Hexagonal BiVP2Br2 from first principles

This crystal was built from InVP2Br2 (P-6m2; itself made from WS2 by substitution) by replacing In by Bi.

How was it computed?
The geometry is from PBE+D3(BJ) (GPAW, 550 eV cutoff) under symmetry constraints. Single-point runs followed with r2SCAN+rVV10 (VASP). Values from LDA (VASP) follow a separate relaxation.

Computing times, on virtual CPUs of a shared server
Method | k-points | One run
PBE+D3(BJ) (GPAW) | 12×12×3 | 1.9 min on 2 CPUs
LDA (VASP) | 12×12×3 | not given
r2SCAN+rVV10 (VASP) | 12×12×3 | not given
One run is the wall time to compute the 6-atom cell from scratch, at fixed geometry with those k-points, plus any analysis of its bands, orbitals and charges, which differs between methods.

A machine-learned potential finds that this structure, once disturbed, distorts and gains at least 34 meV per atom. The density of states is a broadened average over interpolated bands, and can be 20% or more from the value at the Fermi level itself. The formation energy's elemental references include the Br2 molecule and orthorhombic P.

Where are the atoms?
The crystal is hexagonal (P-6m2). Its primitive cell in JSON:
{"lattice_angstrom": [[3.6274, 0.0, 0.0], [-1.8137, 3.1414, 0.0], [0.0, 0.0, 12.5049]], "species": ["P", "P", "V", "Br", "Br", "Bi"], "fractional": [[0.3333, 0.6667, 0.9102], [0.3333, 0.6667, 0.0898], [0.0, 0.0, 0.0], [0.0, 0.0, 0.3221], [0.0, 0.0, 0.6779], [0.3333, 0.6667, 0.5]]}

What does the calculation predict?
Property | Method and value
Formation energy (eV/atom) | PBE+D3(BJ) gives −0.351, LDA gives −0.418
Volume per atom (Å³) | PBE+D3(BJ) gives 23.75, LDA gives 22.85
Density of states at E_F (states/eV per atom) | PBE+D3(BJ) gives 0.55, r2SCAN+rVV10 gives 0.48, LDA gives 0.55

It has no band gap in PBE+D3(BJ).